Relaxed structures: ScInAl2O6

One point defect at a time was put into ScInAl2O6: O vacancy (site 1 of 3); Al interstitial. The perfect cell has 30 atoms. Its lattice was held, and the atoms relaxed.

A neutral O vacancy (site 1 of 3) in ScInAl2O6 (P-3m1), 30-atom cell, relaxed in PBEsol (VASP):
{"group": "P31m", "cell": {"a": 5.613, "c": 11.695}, "sites": [["Al", "1a", 0, 0, 0.2629], ["Al", "2b", "1/3", "2/3", 0.2563], ["Al", "3c", 0, 0.3322, 0.743], ["In", "3c", 0, 0.6678, 0.0007], ["O", "1a", 0, 0, 0.0973], ["O", "2b", "1/3", "2/3", 0.0952], ["O", "2b", "1/3", "2/3", 0.4151], ["O", "3c", 0, 0.3269, 0.5825], ["O", "3c", 0, 0.3329, 0.9051], ["O", "3c", 0, 0.6649, 0.7415], ["O", "3c", 0, 0.6655, 0.2601], ["Sc", "3c", 0, 0.662, 0.4977]]}

A neutral Al interstitial in ScInAl2O6 (P-3m1), 30-atom cell, relaxed in PBEsol (VASP):
{"group": "P31m", "cell": {"a": 5.613, "c": 11.695}, "sites": [["Al", "1a", 0, 0, 0.1308], ["Al", "1a", 0, 0, 0.7377], ["Al", "2b", "1/3", "2/3", 0.7297], ["Al", "3c", 0, 0.6472, 0.2768], ["In", "3c", 0, 0.3611, 0.9774], ["O", "1a", 0, 0, 0.5825], ["O", "1a", 0, 0, 0.8957], ["O", "2b", "1/3", "2/3", 0.5797], ["O", "2b", "1/3", "2/3", 0.8816], ["O", "3c", 0, 0.3213, 0.2776], ["O", "3c", 0, 0.3316, 0.7285], ["O", "3c", 0, 0.6607, 0.4271], ["O", "3c", 0, 0.687, 0.1215], ["Sc", "3c", 0, 0.3303, 0.5065]]}
